Relaxed structures: Al2PSb

Films of Al2PSb with (11-20) faces were cut to different thicknesses. Each has the bulk's composition, and bare surfaces. The in-plane lattice was held at the bulk's, and all atoms relaxed.

The (11-20) surface of Al2PSb (P3m1), 4.1 Å film, relaxed in PBEsol (GPAW):
8
Lattice="6.7636 0 0 0 7.0872 0 0 0 15.0474" pbc="T T F"
Sb 2.412 5.831 6.032
P 5.771 3.624 6.545
Al 0.054 5.595 7.18
Al 3.585 3.849 7.282
Al 3.585 0.306 7.765
Al 0.054 2.051 7.868
P 5.771 0.08 8.502
Sb 2.412 2.287 9.015

The (11-20) surface of Al2PSb (P3m1), 6.1 Å film, relaxed in PBEsol (GPAW):
12
Lattice="6.7636 0 0 0 7.0872 0 0 0 17.0949" pbc="T T F"
Sb 2.495 6.123 6.102
P 5.871 3.48 6.481
Al 3.628 3.911 6.881
Al 0.083 5.526 7.003
Sb 2.401 2.263 8.547
Al 6.436 2.424 8.547
Al 3.413 6.849 8.547
P 5.83 7.083 8.547
Al 0.083 5.526 10.091
Al 3.628 3.911 10.214
P 5.871 3.48 10.614
Sb 2.495 6.123 10.993

The (11-20) surface of Al2PSb (P3m1), 8.2 Å film, relaxed in PBEsol (GPAW):
16
Lattice="6.7636 0 0 0 7.0872 0 0 0 19.1423" pbc="T T F"
Sb 2.501 6.046 5.939
P 5.874 3.541 6.644
Al 3.635 3.985 7.05
Al 0.194 5.543 7.131
Al 3.448 6.937 8.276
P 5.838 0.01 8.527
Sb 2.433 2.276 8.649
Al 6.486 2.372 8.592
Sb 2.433 5.82 10.494
P 5.838 3.554 10.615
Al 6.486 5.916 10.551
Al 3.448 3.394 10.866
Al 0.194 1.999 12.011
Al 3.635 0.441 12.092
P 5.874 7.085 12.498
Sb 2.501 2.503 13.204
